Relaxed structures: Nb6BiSb

Biaxial strain was applied to Nb6BiSb in the (001) plane. Positive strain is tensile. The atoms and the rest of the lattice relaxed, so that the only stress is the imposed one.

Nb6BiSb (Pm-3), -0.5% biaxial strain in the (001) plane, relaxed in PBEsol (GPAW):
{"group": "Pmmm", "cell": {"a": 5.24, "b": 5.24, "c": 5.284}, "sites": [["Bi", "1h", 0.5, 0.5, 0.5], ["Nb", "2k", 0.2478, 0.5, 0], ["Nb", "2n", 0, 0.2468, 0.5], ["Nb", "2s", 0.5, 0, 0.2472], ["Sb", "1a", 0, 0, 0]]}

Nb6BiSb (Pm-3), -1% biaxial strain in the (001) plane, relaxed in PBEsol (GPAW):
{"group": "Pmmm", "cell": {"a": 5.214, "b": 5.214, "c": 5.302}, "sites": [["Bi", "1h", 0.5, 0.5, 0.5], ["Nb", "2k", 0.2483, 0.5, 0], ["Nb", "2n", 0, 0.2464, 0.5], ["Nb", "2s", 0.5, 0, 0.2472], ["Sb", "1a", 0, 0, 0]]}

Nb6BiSb (Pm-3), -1.5% biaxial strain in the (001) plane, relaxed in PBEsol (GPAW):
{"group": "Pmmm", "cell": {"a": 5.188, "b": 5.188, "c": 5.32}, "sites": [["Bi", "1h", 0.5, 0.5, 0.5], ["Nb", "2k", 0.2488, 0.5, 0], ["Nb", "2n", 0, 0.246, 0.5], ["Nb", "2s", 0.5, 0, 0.2472], ["Sb", "1a", 0, 0, 0]]}

Nb6BiSb (Pm-3), -1.5% biaxial strain in the (001) plane, other dimensions held, relaxed in PBEsol (GPAW):
{"group": "Pmmm", "cell": {"a": 5.188, "b": 5.188, "c": 5.267}, "sites": [["Bi", "1h", 0.5, 0.5, 0.5], ["Nb", "2k", 0.2483, 0.5, 0], ["Nb", "2n", 0, 0.2466, 0.5], ["Nb", "2s", 0.5, 0, 0.2473], ["Sb", "1a", 0, 0, 0]]}
